Relaxed structures: Pb2Hf2ZrO8

Hydrostatic pressure was applied to Pb2Hf2ZrO8. The atoms and the lattice relaxed at each pressure.

Pb2Hf2ZrO8 (C2/m), relaxed in rSCAN (VASP):
{"group": "C2/m", "cell": {"a": 12.373, "b": 6.4, "c": 5.524, "beta": 110.22}, "sites": [["Hf", "4h", 0, 0.2586, 0.5], ["O", "4i", 0.0872, 0, 0.4014], ["O", "4i", 0.0977, 0.5, 0.4475], ["O", "8j", 0.0947, 0.2309, 0.8904], ["Pb", "4i", 0.2015, 0.5, 0.153], ["Zr", "2a", 0, 0, 0]]}

Pb2Hf2ZrO8 (C2/m), at 5 GPa, relaxed in r2SCAN (VASP):
{"group": "C2/m", "cell": {"a": 11.9, "b": 6.366, "c": 5.485, "beta": 110.46}, "sites": [["Hf", "4h", 0, 0.2599, 0.5], ["O", "4i", 0.0923, 0, 0.4039], ["O", "4i", 0.1032, 0.5, 0.4562], ["O", "8j", 0.0987, 0.228, 0.8904], ["Pb", "4i", 0.2105, 0.5, 0.1587], ["Zr", "2a", 0, 0, 0]]}

Pb2Hf2ZrO8 (C2/m), at 5 GPa, relaxed in PBEsol (VASP):
{"group": "C2/m", "cell": {"a": 11.773, "b": 6.354, "c": 5.463, "beta": 110.41}, "sites": [["Hf", "4h", 0, 0.2599, 0.5], ["O", "4i", 0.0935, 0, 0.4041], ["O", "4i", 0.1043, 0.5, 0.4565], ["O", "8j", 0.1003, 0.2267, 0.8909], ["Pb", "4i", 0.2125, 0.5, 0.1591], ["Zr", "2a", 0, 0, 0]]}

Pb2Hf2ZrO8 (C2/m), at 10 GPa, relaxed in r2SCAN (VASP):
{"group": "C2/m", "cell": {"a": 11.621, "b": 6.318, "c": 5.453, "beta": 110.56}, "sites": [["Hf", "4h", 0, 0.2603, 0.5], ["O", "4i", 0.0951, 0, 0.4048], ["O", "4i", 0.1073, 0.5, 0.464], ["O", "8j", 0.1004, 0.2277, 0.8907], ["Pb", "4i", 0.2131, 0.5, 0.1612], ["Zr", "2a", 0, 0, 0]]}

Pb2Hf2ZrO8 (C2/m), at 10 GPa, relaxed in PBEsol (VASP):
{"group": "C2/m", "cell": {"a": 11.514, "b": 6.303, "c": 5.43, "beta": 110.51}, "sites": [["Hf", "4h", 0, 0.2602, 0.5], ["O", "4i", 0.0962, 0, 0.4049], ["O", "4i", 0.1084, 0.5, 0.4647], ["O", "8j", 0.1017, 0.2268, 0.8914], ["Pb", "4i", 0.2144, 0.5, 0.1614], ["Zr", "2a", 0, 0, 0]]}

Pb2Hf2ZrO8 (C2/m), at 15 GPa, relaxed in r2SCAN (VASP):
{"group": "C2/m", "cell": {"a": 11.388, "b": 6.271, "c": 5.431, "beta": 110.63}, "sites": [["Hf", "4h", 0, 0.2604, 0.5], ["O", "4i", 0.0974, 0, 0.4049], ["O", "4i", 0.1111, 0.5, 0.4721], ["O", "8j", 0.1015, 0.2279, 0.8907], ["Pb", "4i", 0.2139, 0.5, 0.1628], ["Zr", "2a", 0, 0, 0]]}

Pb2Hf2ZrO8 (C2/m), at 15 GPa, relaxed in PBEsol (VASP):
{"group": "C2/m", "cell": {"a": 11.284, "b": 6.254, "c": 5.409, "beta": 110.57}, "sites": [["Hf", "4h", 0, 0.2602, 0.5], ["O", "4i", 0.0984, 0, 0.4049], ["O", "4i", 0.1125, 0.5, 0.4736], ["O", "8j", 0.1027, 0.2273, 0.8914], ["Pb", "4i", 0.2148, 0.5, 0.163], ["Zr", "2a", 0, 0, 0]]}

Pb2Hf2ZrO8 (C2/m), at 20 GPa, relaxed in r2SCAN (VASP):
{"group": "C2/m", "cell": {"a": 11.163, "b": 6.227, "c": 5.42, "beta": 110.7}, "sites": [["Hf", "4h", 0, 0.2602, 0.5], ["O", "4i", 0.0994, 0, 0.4046], ["O", "4i", 0.1151, 0.5, 0.4812], ["O", "8j", 0.1024, 0.2282, 0.8903], ["Pb", "4i", 0.2138, 0.5, 0.1642], ["Zr", "2a", 0, 0, 0]]}

Pb2Hf2ZrO8 (C2/m), at 20 GPa, relaxed in PBEsol (VASP):
{"group": "C2/m", "cell": {"a": 11.058, "b": 6.208, "c": 5.399, "beta": 110.63}, "sites": [["Hf", "4h", 0, 0.26, 0.5], ["O", "4i", 0.1005, 0, 0.4044], ["O", "4i", 0.1166, 0.5, 0.4834], ["O", "8j", 0.1036, 0.2278, 0.891], ["Pb", "4i", 0.2143, 0.5, 0.1644], ["Zr", "2a", 0, 0, 0]]}

Pb2Hf2ZrO8 (C2/m), at 20 GPa, relaxed in rSCAN (VASP):
{"group": "C2/m", "cell": {"a": 11.157, "b": 6.224, "c": 5.413, "beta": 110.71}, "sites": [["Hf", "4h", 0, 0.2602, 0.5], ["O", "4i", 0.0993, 0, 0.4047], ["O", "4i", 0.1149, 0.5, 0.4807], ["O", "8j", 0.1024, 0.2281, 0.8905], ["Pb", "4i", 0.2138, 0.5, 0.1641], ["Zr", "2a", 0, 0, 0]]}
